Trigonal TiW2MoS8 from first principles

This crystal was built from NbW2MoS8 (P3m1; itself made from MoS2 by substitution) by replacing Nb by Ti.

The geometry is from PBE+D3(BJ) (GPAW, 550 eV cutoff) under symmetry constraints.

Computing times, on virtual CPUs of a shared server
Method | k-points | One run
PBE+D3(BJ) (GPAW) | 12×12×2 | 2.5 min on 8 CPUs
r2SCAN+rVV10 (VASP) | 12×12×2 | not given
One run is the wall time to compute the 12-atom cell from scratch, at fixed geometry with those k-points, plus any analysis of its bands, orbitals and charges, which differs between methods.

The density of states is a broadened average over interpolated bands, and can be 20% or more from the value at the Fermi level itself. The formation energy's elemental references include the S8 molecule.

{"space_group": "P3m1 (No. 156)", "abc_angstrom": [3.183, 3.183, 23.976], "angles": [90, 90, 120], "sites": [["S", "1b", 0.3333, 0.6667, 0.3094], ["S", "1a", 0, 0, 0.1887], ["S", "1b", 0.3333, 0.6667, 0.4399], ["S", "1a", 0, 0, 0.0592], ["S", "1b", 0.3333, 0.6667, 0.8112], ["S", "1a", 0, 0, 0.6912], ["S", "1b", 0.3333, 0.6667, 0.9395], ["S", "1a", 0, 0, 0.5608], ["Ti", "1a", 0, 0, 0.8754], ["Mo", "1b", 0.3333, 0.6667, 0.124], ["W", "1a", 0, 0, 0.3747], ["W", "1b", 0.3333, 0.6667, 0.626]]}

Property | PBE+D3(BJ)
Formation energy (eV/atom) | −1.047
Volume per atom (Å³) | 17.53
Density of states within 0.4 eV of E_F (states/eV per atom) | 0.13

It has no band gap in PBE+D3(BJ), and the states at the Fermi level are mainly Ti d and S p.